Crystal record: In3GaP2Sb2 (Cm)

The starting structure is that of InP (F-43m), with 1/4 of the In replaced by Ga and 1/2 of the P replaced by Sb in one ordered arrangement.

The geometry is from r2SCAN (VASP, 520 eV cutoff) under symmetry constraints. Single-point runs followed with the hybrid HSE06 (VASP). Values from PBEsol (VASP) and the machine-learned potential PET-MAD-S 1.6+D3(BJ) follow a separate relaxation.

Computing times, on virtual CPUs of a shared Intel Xeon server
Method | k-points | One run
r2SCAN (VASP) | 7×7×4 | 2.9 min on 6 CPUs
PBEsol (VASP) | 7×7×4 | 3.7 min on 2 CPUs
LAK (VASP) | 7×7×4 | 12 min on 2 CPUs
TASK (VASP) | 7×7×4 | 37 min on 2 CPUs
M06-SX (VASP) | 4×4×2 | 5 min on 16 CPUs
HSE06 (VASP) | 4×4×2 | 5.6 min on 16 CPUs
PET-MAD-S 1.6+D3(BJ) | n/a | under 1 s on 1 CPU
One run is the wall time to compute the 8-atom cell from scratch, at fixed geometry with those k-points, plus any analysis of its bands, orbitals and charges, which differs between methods.

Spin-orbit coupling is left out of the properties listed below, though the crystal holds Sb. The formation energy's elemental references include orthorhombic P.

The crystal is monoclinic, Cm (No. 8), with a = 14.380 Å, b = 4.308 Å, c = 7.512 Å, β = 100.2°. Its sites are P 2a (0.3069, 0, 0.425), 2a (0.5588, 0, 0.181); Ga 2a (0.0106, 0, 0.023); In 2a (0.2588, 0, 0.733), 2a (0.4888, 0, 0.477), 2a (0.7403, 0, 0.261); Sb 2a (0.8248, 0, 0.951), 2a (0.0608, 0, 0.697). Ga has 2 P at 2.50 and 2 Sb at 2.63 to 2.67 Å.

Property | Method and value
Band gap (eV) | r2SCAN gives 0.00, HSE06 gives 0.29, PBEsol gives 0.00
Formation energy (eV/atom) | r2SCAN gives −0.256, PBEsol gives −0.110, PET-MAD-S 1.6+D3(BJ) gives −0.236
Volume per atom (Å³) | r2SCAN gives 28.63, PBEsol gives 28.22, PET-MAD-S 1.6+D3(BJ) gives 28.07
Bulk modulus (GPa) | PET-MAD-S 1.6+D3(BJ) gives 55

It has no band gap in r2SCAN.

At 0 K, PET-MAD-S 1.6+D3(BJ) finds no imaginary vibration in a supercell of 64 atoms.